Relaxed structures: SiGe

The amount of As in SiGe was varied, by putting it in place of one Ge atom in cells of 36, 16 and 8 atoms. In each cell the atoms and the lattice relaxed.

SiGe (P63mc), relaxed in r2SCAN+rVV10 (VASP):
{"group": "P6_3mc", "cell": {"a": 3.894, "c": 6.437}, "sites": [["Ge", "2b", "1/3", "2/3", 0.4995], ["Si", "2b", "1/3", "2/3", 0.1255]]}

As substituting for Ge in SiGe (P63mc), 5.56% As, relaxed in r2SCAN (VASP):
{"group": "R3m", "cell": {"a": 11.742, "c": 19.249}, "sites": [["As", "3a", 0, 0, 0.7215], ["Ge", "3a", 0, 0, 0.0553], ["Ge", "3a", 0, 0, 0.3894], ["Ge", "9b", 0.2217, 0.4434, 0.5543], ["Ge", "9b", 0.2217, 0.1109, 0.2223], ["Ge", "9b", 0.222, 0.111, 0.5557], ["Ge", "18c", 0.0003, 0.3322, 0.0559], ["Si", "3a", 0, 0, 0.1804], ["Si", "3a", 0, 0, 0.5145], ["Si", "3a", 0, 0, 0.8483], ["Si", "9b", 0.2199, 0.4399, 0.3475], ["Si", "9b", 0.2214, 0.1107, 0.0131], ["Si", "9b", 0.2216, 0.1108, 0.3472], ["Si", "18c", 0.0003, 0.3328, 0.1808]]}

As substituting for Ge in SiGe (P63mc), 5.56% As, relaxed in PBEsol (GPAW):
{"group": "R3m", "cell": {"a": 11.772, "c": 19.268}, "sites": [["As", "3a", 0, 0, 0.7213], ["Ge", "3a", 0, 0, 0.0551], ["Ge", "3a", 0, 0, 0.3895], ["Ge", "9b", 0.2216, 0.1108, 0.2223], ["Ge", "9b", 0.2216, 0.4433, 0.554], ["Ge", "9b", 0.222, 0.111, 0.5558], ["Ge", "18c", 0.0004, 0.3319, 0.0558], ["Si", "3a", 0, 0, 0.1804], ["Si", "3a", 0, 0, 0.5147], ["Si", "3a", 0, 0, 0.8481], ["Si", "9b", 0.22, 0.44, 0.3477], ["Si", "9b", 0.2212, 0.1106, 0.013], ["Si", "9b", 0.2215, 0.1107, 0.3473], ["Si", "18c", 0.0004, 0.3327, 0.1809]]}

As substituting for Ge in SiGe (P63mc), 12.5% As, relaxed in r2SCAN (VASP):
16
Lattice="-3.9202 -0.0027 6.4021 3.9202 -0.0027 6.4021 -3.9202 6.7963 -0.0028" pbc="T T T"
Si 0 2.212 2.407
Si -2.011 5.686 2.39
Ge -1.977 1.139 3.211
Ge -3.92 4.513 3.222
Si -1.967 1.133 5.612
Si 1.967 1.133 5.612
Si -3.92 4.524 5.622
Si 0 4.527 5.611
Ge -3.92 2.262 6.411
Ge 0 2.258 6.374
Ge -5.881 5.665 6.385
Ge -1.96 5.665 6.385
Si 0 2.268 8.785
Si -1.909 5.683 8.792
Ge -1.944 1.136 9.613
As -3.92 4.527 9.577

As substituting for Ge in SiGe (P63mc), 12.5% As, relaxed in PBEsol (GPAW):
16
Lattice="-3.9261 -0.0009 6.4037 3.9261 -0.0009 6.4037 -3.9261 6.8213 -0.0009" pbc="T T T"
Si 0 2.222 2.419
Si -2.011 5.708 2.394
Ge -1.987 1.144 3.213
Ge -3.926 4.526 3.225
Si -1.973 1.138 5.618
Si 1.973 1.138 5.618
Si -3.926 4.538 5.63
Si 0 4.547 5.608
Ge -3.926 2.272 6.42
Ge 0 2.269 6.365
Ge -5.888 5.688 6.385
Ge -1.964 5.688 6.385
Si 0 2.282 8.78
Si -1.915 5.708 8.798
Ge -1.939 1.143 9.617
As -3.926 4.545 9.573

As substituting for Ge in SiGe (P63mc), 25% As, spin-polarized, relaxed in r2SCAN (VASP):
8
Lattice="3.9686 0 0 -1.9843 -3.4369 0 0 0 -12.5902" pbc="T T T"
Si 1.984 -1.146 -10.228
Ge 0 -2.291 -9.467
Si 0 -2.291 -7.05
Ge 1.984 -1.146 -6.297
Si 1.984 -1.146 -3.902
As 0 -2.291 -3.156
Si 0 -2.291 -0.764
Ge 1.984 -1.146 -0.055

As substituting for Ge in SiGe (P63mc), 25% As, spin-polarized, relaxed in PBEsol (GPAW):
8
Lattice="3.9788 0 0 -1.9894 -3.4458 0 0 0 -12.5801" pbc="T T T"
Si 1.989 -1.149 -10.216
Ge 0 -2.297 -9.464
Si 0 -2.297 -7.042
Ge 1.989 -1.149 -6.298
Si 1.989 -1.149 -3.895
As 0 -2.297 -3.154
Si 0 -2.297 -0.758
Ge 1.989 -1.149 -0.057

As substituting for Ge in SiGe (P63mc), 25% As, spin-polarized, relaxed in LDA (Quantum ESPRESSO):
8
Lattice="3.9384 0 0 -1.9692 -3.4107 0 0 0 -12.4593" pbc="T T T"
Si 1.969 -1.137 -10.117
Ge 0 -2.274 -9.373
Si 0 -2.274 -6.977
Ge 1.969 -1.137 -6.241
Si 1.969 -1.137 -3.867
As 0 -2.274 -3.122
Si 0 -2.274 -0.743
Ge 1.969 -1.137 -0.054

As substituting for Ge in SiGe (P63mc), 25% As, spin-polarized, relaxed in r2SCAN+rVV10 (VASP):
8
Lattice="3.9585 0 0 -1.9792 -3.4281 0 0 0 -12.5635" pbc="T T T"
Si 1.979 -1.143 -10.206
Ge 0 -2.285 -9.446
Si 0 -2.285 -7.034
Ge 1.979 -1.143 -6.284
Si 1.979 -1.143 -3.895
As 0 -2.285 -3.149
Si 0 -2.285 -0.761
Ge 1.979 -1.143 -0.055
